Relaxed structures: RhCo

In RhCo, every Rh atom was replaced by Ru or Pd. Each began in the structure of RhCo, and the atoms and the lattice relaxed within its symmetry.

RuCo (P3m1), spin-polarized, relaxed in PBEsol (VASP):
{"group": "P3m1", "cell": {"a": 2.614, "c": 32.184}, "sites": [["Co", "1b", "1/3", "2/3", 0.0304], ["Co", "1b", "1/3", "2/3", 0.155], ["Co", "1b", "1/3", "2/3", 0.6563], ["Co", "1b", "1/3", "2/3", 0.7809], ["Co", "1b", "1/3", "2/3", 0.9056], ["Co", "1c", "2/3", "1/3", 0.2138], ["Co", "1c", "2/3", "1/3", 0.4729], ["Co", "1c", "2/3", "1/3", 0.5975], ["Ru", "1b", "1/3", "2/3", 0.277], ["Ru", "1b", "1/3", "2/3", 0.4097], ["Ru", "1b", "1/3", "2/3", 0.5352], ["Ru", "1c", "2/3", "1/3", 0.0927], ["Ru", "1c", "2/3", "1/3", 0.3432], ["Ru", "1c", "2/3", "1/3", 0.7186], ["Ru", "1c", "2/3", "1/3", 0.8433], ["Ru", "1c", "2/3", "1/3", 0.968]]}

PdCo (P3m1), spin-polarized, relaxed in PBEsol (VASP):
{"group": "P3m1", "cell": {"a": 2.644, "c": 33.603}, "sites": [["Co", "1b", "1/3", "2/3", 0.0304], ["Co", "1b", "1/3", "2/3", 0.1563], ["Co", "1b", "1/3", "2/3", 0.6547], ["Co", "1b", "1/3", "2/3", 0.7805], ["Co", "1b", "1/3", "2/3", 0.9055], ["Co", "1c", "2/3", "1/3", 0.211], ["Co", "1c", "2/3", "1/3", 0.4741], ["Co", "1c", "2/3", "1/3", 0.6], ["Pd", "1b", "1/3", "2/3", 0.273], ["Pd", "1b", "1/3", "2/3", 0.4128], ["Pd", "1b", "1/3", "2/3", 0.5369], ["Pd", "1c", "2/3", "1/3", 0.0931], ["Pd", "1c", "2/3", "1/3", 0.3429], ["Pd", "1c", "2/3", "1/3", 0.7179], ["Pd", "1c", "2/3", "1/3", 0.8429], ["Pd", "1c", "2/3", "1/3", 0.968]]}
